Tetragonal Li2Cu from first principles

Li2Cu was built from Ag2Cu (P4/mmm) by replacing Ag by Li.

Our DFT code relaxed the cell in r2SCAN, with our DFT code's soft PAW datasets, plane waves to 500 eV, Gaussian smearing of 0.1 eV. A copy was also relaxed with PBEsol (our DFT code).

Computing times, on virtual CPUs of a shared AMD EPYC server
Method | k-points | One run
r2SCAN (our DFT code) | 13×13×3 | 26 s on 1 CPU
PBEsol (our DFT code) | 13×13×3 | 16 s on 1 CPU
r2SCAN+SOC (our DFT code) | 13×13×3 | 53 s on 1 CPU
r2SCAN-L (VASP) | 13×13×3 | not given
HSE06 (our DFT code) | 11×11×3 | 47 s on 2 CPUs
One run is the wall time to compute the 6-atom cell from scratch, at fixed geometry with those k-points, plus any analysis of its bands, orbitals and charges, which differs between methods.

The plasma energy is the unscreened one, from the bands' slopes on the Fermi surface, which was sampled on a fine grid of its own, and not on the k-mesh. It is not the plasmon's energy, which is shifted by transitions between bands. Among metals that have been measured, Drude fits to optical data mostly come within 10% of such values for simple and noble metals. They are up to about 40% lower for transition metals and their compounds, and lower still for strongly correlated ones. The mean over directions is a root mean square. The product ρλ of resistivity and mean free path follows from the Fermi surface alone, which was sampled on a fine grid of its own, and not on the k-mesh. It assumes one mean free path λ for all electrons, and gives neither ρ nor λ by itself. The smaller it is, the less resistivity a thin film's or wire's surfaces add. As a guide to real films it is rough: among metals that have been measured, fits to resistivity against thickness match it for some, and are larger for most, at times tenfold. The mean over directions is a harmonic one, and can be far from the value in any one direction: here the values in the basal plane and along c differ by a factor of up to 1.7.

The crystal is tetragonal (P4/mmm). Its primitive cell in extended XYZ format, in Å:
6
Lattice="2.6249 0 0 0 2.6249 0 0 0 12.5437" pbc="T T T"
Cu 0 0 4.397
Cu 0 0 8.147
Li 0 0 0
Li 1.312 1.312 6.272
Li 1.312 1.312 2.518
Li 1.312 1.312 10.026

Property | r2SCAN | PBEsol
Formation energy (eV/atom) | 0.049 | 0.039
Volume per atom (Å³) | 14.40 | 14.07
Drude plasma energy (mean over directions), in eV | 7.01 | 6.87
Resistivity times mean free path, ρλ (mean over directions), in 10⁻¹⁶ Ω m² | 9.35 | 9.09

It has no band gap in r2SCAN. It has none in HSE06 either.

At 0 K, PBEsol finds an imaginary vibration in a supercell of 300 atoms, which may only come from too few k-points. In r2SCAN it is unstable against its elements.